Relaxed structures: Rb2CaH4

Biaxial strain was applied to Rb2CaH4 in the (110) plane. Positive strain is tensile. The atoms and the rest of the lattice relaxed, so that the only stress is the imposed one.

Rb2CaH4 (I4/mmm), relaxed in r2SCAN (VASP):
{"group": "I4/mmm", "cell": {"a": 4.484, "c": 14.777}, "sites": [["Ca", "2a", 0, 0, 0], ["H", "4c", 0, 0.5, 0], ["H", "4e", 0, 0, 0.156], ["Rb", "4e", 0, 0, 0.3523]]}

Rb2CaH4 (I4/mmm), relaxed in rVV10 (Quantum ESPRESSO):
{"group": "I4/mmm", "cell": {"a": 4.445, "c": 14.618}, "sites": [["Ca", "2a", 0, 0, 0], ["H", "4c", 0, 0.5, 0], ["H", "4e", 0, 0, 0.1572], ["Rb", "4e", 0, 0, 0.3514]]}

Rb2CaH4 (I4/mmm), relaxed in WC (SIESTA):
{"group": "I4/mmm", "cell": {"a": 4.44, "c": 14.625}, "sites": [["Ca", "2a", 0, 0, 0], ["H", "4c", 0, 0.5, 0], ["H", "4e", 0, 0, 0.1559], ["Rb", "4e", 0, 0, 0.3522]]}

Rb2CaH4 (I4/mmm), -1% biaxial strain in the (110) plane, relaxed in r2SCAN (VASP):
{"group": "Fmmm", "cell": {"a": 6.278, "b": 6.373, "c": 14.629}, "sites": [["Ca", "4a", 0, 0, 0], ["H", "8e", 0.25, 0.25, 0], ["H", "8i", 0, 0, 0.1568], ["Rb", "8i", 0, 0, 0.3523]]}

Rb2CaH4 (I4/mmm), -1% biaxial strain in the (110) plane, relaxed in PBEsol (VASP):
{"group": "Fmmm", "cell": {"a": 6.215, "b": 6.311, "c": 14.432}, "sites": [["Ca", "4a", 0, 0, 0], ["H", "8e", 0.25, 0.25, 0], ["H", "8i", 0, 0, 0.1574], ["Rb", "8i", 0, 0, 0.3523]]}

Rb2CaH4 (I4/mmm), -1% biaxial strain in the (110) plane, relaxed in WC (SIESTA):
{"group": "Fmmm", "cell": {"a": 6.216, "b": 6.31, "c": 14.479}, "sites": [["Ca", "4a", 0, 0, 0], ["H", "8e", 0.25, 0.25, 0], ["H", "8i", 0, 0, 0.1567], ["Rb", "8i", 0, 0, 0.3521]]}

Rb2CaH4 (I4/mmm), -2% biaxial strain in the (110) plane, relaxed in r2SCAN (VASP):
{"group": "Fmmm", "cell": {"a": 6.215, "b": 6.405, "c": 14.482}, "sites": [["Ca", "4a", 0, 0, 0], ["H", "8e", 0.25, 0.25, 0], ["H", "8i", 0, 0, 0.1574], ["Rb", "8i", 0, 0, 0.3522]]}

Rb2CaH4 (I4/mmm), -2% biaxial strain in the (110) plane, relaxed in PBEsol (VASP):
{"group": "Fmmm", "cell": {"a": 6.153, "b": 6.345, "c": 14.286}, "sites": [["Ca", "4a", 0, 0, 0], ["H", "8e", 0.25, 0.25, 0], ["H", "8i", 0, 0, 0.1581], ["Rb", "8i", 0, 0, 0.3523]]}

Rb2CaH4 (I4/mmm), -2% biaxial strain in the (110) plane, relaxed in WC (SIESTA):
{"group": "Fmmm", "cell": {"a": 6.153, "b": 6.344, "c": 14.333}, "sites": [["Ca", "4a", 0, 0, 0], ["H", "8e", 0.25, 0.25, 0], ["H", "8i", 0, 0, 0.1574], ["Rb", "8i", 0, 0, 0.352]]}

Rb2CaH4 (I4/mmm), -3% biaxial strain in the (110) plane, relaxed in r2SCAN (VASP):
{"group": "Fmmm", "cell": {"a": 6.152, "b": 6.439, "c": 14.334}, "sites": [["Ca", "4a", 0, 0, 0], ["H", "8e", 0.25, 0.25, 0], ["H", "8i", 0, 0, 0.1581], ["Rb", "8i", 0, 0, 0.3523]]}

Rb2CaH4 (I4/mmm), -3% biaxial strain in the (110) plane, relaxed in PBEsol (VASP):
{"group": "Fmmm", "cell": {"a": 6.09, "b": 6.381, "c": 14.141}, "sites": [["Ca", "4a", 0, 0, 0], ["H", "8e", 0.25, 0.25, 0], ["H", "8i", 0, 0, 0.1588], ["Rb", "8i", 0, 0, 0.3523]]}

Rb2CaH4 (I4/mmm), -3% biaxial strain in the (110) plane, relaxed in rVV10 (Quantum ESPRESSO):
{"group": "Fmmm", "cell": {"a": 6.098, "b": 6.389, "c": 14.179}, "sites": [["Ca", "4a", 0, 0, 0], ["H", "8e", 0.25, 0.25, 0], ["H", "8i", 0, 0, 0.159], ["Rb", "8i", 0, 0, 0.3517]]}

Rb2CaH4 (I4/mmm), -3% biaxial strain in the (110) plane, relaxed in WC (SIESTA):
{"group": "Fmmm", "cell": {"a": 6.091, "b": 6.377, "c": 14.186}, "sites": [["Ca", "4a", 0, 0, 0], ["H", "8e", 0.25, 0.25, 0], ["H", "8i", 0, 0, 0.1581], ["Rb", "8i", 0, 0, 0.352]]}

Rb2CaH4 (I4/mmm), -3% biaxial strain in the (110) plane, other dimensions held, relaxed in r2SCAN (VASP):
{"group": "Fmmm", "cell": {"a": 6.152, "b": 6.342, "c": 14.334}, "sites": [["Ca", "4a", 0, 0, 0], ["H", "8e", 0.25, 0.25, 0], ["H", "8i", 0, 0, 0.1581], ["Rb", "8i", 0, 0, 0.352]]}

Rb2CaH4 (I4/mmm), -3% biaxial strain in the (110) plane, other dimensions held, relaxed in PBEsol (VASP):
{"group": "Fmmm", "cell": {"a": 6.09, "b": 6.278, "c": 14.141}, "sites": [["Ca", "4a", 0, 0, 0], ["H", "8e", 0.25, 0.25, 0], ["H", "8i", 0, 0, 0.1588], ["Rb", "8i", 0, 0, 0.352]]}

Rb2CaH4 (I4/mmm), -3% biaxial strain in the (110) plane, other dimensions held, relaxed in WC (SIESTA):
{"group": "Fmmm", "cell": {"a": 6.091, "b": 6.279, "c": 14.186}, "sites": [["Ca", "4a", 0, 0, 0], ["H", "8e", 0.25, 0.25, 0], ["H", "8i", 0, 0, 0.1582], ["Rb", "8i", 0, 0, 0.3517]]}
